Relaxed structures: Ta3Ni

In Ta3Ni, one Ni atom in 8 was replaced by Fe, Co or Au. All runs used one cell of 32 atoms, in which the atoms and the lattice relaxed.

Ta3Ni (Pm-3n), relaxed in optPBE-vdW (VASP):
{"group": "Pm-3n", "cell": {"a": 5.107}, "sites": [["Ni", "2a", 0, 0, 0], ["Ta", "6d", 0, 0.25, 0.5]]}

Fe substituting for Ni in Ta3Ni (Pm-3n), 1 in 8, relaxed in r2SCAN (our DFT code):
{"group": "Im-3", "cell": {"a": 10.125}, "sites": [["Fe", "2a", 0, 0, 0], ["Ni", "6b", 0, 0, 0.5], ["Ni", "8c", 0.25, 0.25, 0.25], ["Ta", "24g", 0, 0.2482, 0.1249], ["Ta", "24g", 0, 0.2505, 0.3752]]}

Fe substituting for Ni in Ta3Ni (Pm-3n), 1 in 8, relaxed in PBEsol (our DFT code):
{"group": "Im-3", "cell": {"a": 10.071}, "sites": [["Fe", "2a", 0, 0, 0], ["Ni", "6b", 0, 0, 0.5], ["Ni", "8c", 0.25, 0.25, 0.25], ["Ta", "24g", 0, 0.2484, 0.1248], ["Ta", "24g", 0, 0.2504, 0.3752]]}

Fe substituting for Ni in Ta3Ni (Pm-3n), 1 in 8, relaxed in optPBE-vdW (VASP):
{"group": "Im-3", "cell": {"a": 10.21}, "sites": [["Fe", "2a", 0, 0, 0], ["Ni", "6b", 0, 0, 0.5], ["Ni", "8c", 0.25, 0.25, 0.25], ["Ta", "24g", 0, 0.2483, 0.1248], ["Ta", "24g", 0, 0.2507, 0.3751]]}

Fe substituting for Ni in Ta3Ni (Pm-3n), 1 in 8, relaxed in HSE06 (our DFT code):
{"group": "Im-3", "cell": {"a": 10.124}, "sites": [["Fe", "2a", 0, 0, 0], ["Ni", "6b", 0, 0, 0.5], ["Ni", "8c", 0.25, 0.25, 0.25], ["Ta", "24g", 0, 0.2474, 0.125], ["Ta", "24g", 0, 0.251, 0.3752]]}

Co substituting for Ni in Ta3Ni (Pm-3n), 1 in 8, relaxed in r2SCAN (our DFT code):
{"group": "Im-3", "cell": {"a": 10.125}, "sites": [["Co", "2a", 0, 0, 0], ["Ni", "6b", 0, 0, 0.5], ["Ni", "8c", 0.25, 0.25, 0.25], ["Ta", "24g", 0, 0.249, 0.1248], ["Ta", "24g", 0, 0.2501, 0.375]]}

Co substituting for Ni in Ta3Ni (Pm-3n), 1 in 8, relaxed in PBEsol (our DFT code):
{"group": "Im-3", "cell": {"a": 10.071}, "sites": [["Co", "2a", 0, 0, 0], ["Ni", "6b", 0, 0, 0.5], ["Ni", "8c", 0.25, 0.25, 0.25], ["Ta", "24g", 0, 0.2491, 0.1248], ["Ta", "24g", 0, 0.25, 0.375]]}

Co substituting for Ni in Ta3Ni (Pm-3n), 1 in 8, relaxed in optPBE-vdW (VASP):
{"group": "Im-3", "cell": {"a": 10.21}, "sites": [["Co", "2a", 0, 0, 0], ["Ni", "6b", 0, 0, 0.5], ["Ni", "8c", 0.25, 0.25, 0.25], ["Ta", "24g", 0, 0.2489, 0.1248], ["Ta", "24g", 0, 0.2501, 0.375]]}

Co substituting for Ni in Ta3Ni (Pm-3n), 1 in 8, relaxed in HSE06 (our DFT code):
{"group": "Im-3", "cell": {"a": 10.126}, "sites": [["Co", "2a", 0, 0, 0], ["Ni", "6b", 0, 0, 0.5], ["Ni", "8c", 0.25, 0.25, 0.25], ["Ta", "24g", 0, 0.2486, 0.1249], ["Ta", "24g", 0, 0.2502, 0.375]]}

Au substituting for Ni in Ta3Ni (Pm-3n), 1 in 8, relaxed in r2SCAN (our DFT code):
{"group": "Im-3", "cell": {"a": 10.168}, "sites": [["Au", "2a", 0, 0, 0], ["Ni", "6b", 0, 0, 0.5], ["Ni", "8c", 0.25, 0.25, 0.25], ["Ta", "24g", 0, 0.2486, 0.3751], ["Ta", "24g", 0, 0.256, 0.1258]]}

Au substituting for Ni in Ta3Ni (Pm-3n), 1 in 8, relaxed in PBEsol (our DFT code):
{"group": "Im-3", "cell": {"a": 10.113}, "sites": [["Au", "2a", 0, 0, 0], ["Ni", "6b", 0, 0, 0.5], ["Ni", "8c", 0.25, 0.25, 0.25], ["Ta", "24g", 0, 0.2485, 0.3751], ["Ta", "24g", 0, 0.256, 0.1258]]}

Au substituting for Ni in Ta3Ni (Pm-3n), 1 in 8, relaxed in optPBE-vdW (VASP):
{"group": "Im-3", "cell": {"a": 10.253}, "sites": [["Au", "2a", 0, 0, 0], ["Ni", "6b", 0, 0, 0.5], ["Ni", "8c", 0.25, 0.25, 0.25], ["Ta", "24g", 0, 0.2483, 0.375], ["Ta", "24g", 0, 0.2564, 0.1257]]}

Au substituting for Ni in Ta3Ni (Pm-3n), 1 in 8, relaxed in HSE06 (our DFT code):
{"group": "Im-3", "cell": {"a": 10.171}, "sites": [["Au", "2a", 0, 0, 0], ["Ni", "6b", 0, 0, 0.5], ["Ni", "8c", 0.25, 0.25, 0.25], ["Ta", "24g", 0, 0.2484, 0.3752], ["Ta", "24g", 0, 0.256, 0.1258]]}
